Crystal record: Re2Ti2S3Te5 (P3m1)

This crystal was modelled from Mo2V2S3Te5 (P3m1; itself made from MoTe2 by substitution) by replacing V by Ti, then replacing Mo by Re.

Method
We optimised the atoms and lattice with plane-wave r2SCAN+rVV10 in our DFT code, keeping the symmetry. We then ran the hybrid HSE06 (our DFT code) and the hybrid HSE12s+SOC (our DFT code) on the result. For comparison we relaxed it with rVV10 (our DFT code).

Computing times, on virtual CPUs of a shared AMD EPYC server
Method | k-points | One run
r2SCAN+rVV10 (our DFT code) | 10×10×1 | 88 s on 1 CPU
r2SCAN+rVV10 (VASP) | 10×10×1 | not given
rVV10 (our DFT code) | 10×10×1 | 49 s on 1 CPU
OFR2 (VASP) | 10×10×1 | not given
r2SCAN (VASP) | 10×10×1 | not given
HSE06 (our DFT code) | 10×10×1 | 2.4 min on 6 CPUs
HSE12s+SOC (our DFT code) | 10×10×1 | 9.9 min on 16 CPUs
One run is the wall time to compute the 12-atom cell from scratch, at fixed geometry with those k-points, plus any analysis of its bands, orbitals and charges, which differs between methods.

A machine-learned potential finds that this structure, once disturbed, distorts and gains at least 25 meV per atom. The formation energy's elemental references include the S8 molecule. HSE06 tends to make a metal's bands too wide and its moments too large, so a GGA is often nearer to measurement. HSE12s+SOC tends to make a metal's bands too wide and its moments too large, so a GGA is often nearer to measurement. HSE12s is a refit of the screened hybrid HSE06, with more exact exchange of half the range. The density of states is a broadened average over interpolated bands, and can be 20% or more from the value at the Fermi level itself.

Structure
The crystal is trigonal (P3m1). Its primitive cell in extended XYZ format, in Å:
12
Lattice="3.5232 0 0 -1.7616 3.0511 0 0 0 26.1687" pbc="T T T"
S 0 2.034 11.439
S 1.762 1.017 17.988
S 0 2.034 24.217
Ti 0 2.034 3.142
Ti 0 2.034 16.659
Re 1.762 1.017 10.125
Re 1.762 1.017 22.905
Te 0 2.034 8.359
Te 1.762 1.017 1.32
Te 1.762 1.017 4.974
Te 0 2.034 21.139
Te 1.762 1.017 14.745

Properties
Formation energy (eV/atom): r2SCAN+rVV10 gives −0.470, rVV10 gives −0.358
Volume per atom (Å³): r2SCAN+rVV10 gives 23.44, rVV10 gives 24.13
Density of states within 0.4 eV of E_F (states/eV per atom): r2SCAN+rVV10 gives 0.62, HSE06 gives 0.41, rVV10 gives 0.77, HSE12s+SOC gives 0.39

It has no band gap in r2SCAN+rVV10, and the states at the Fermi level are mainly Re d and Ti d. It has none in HSE06 or HSE12s+SOC either.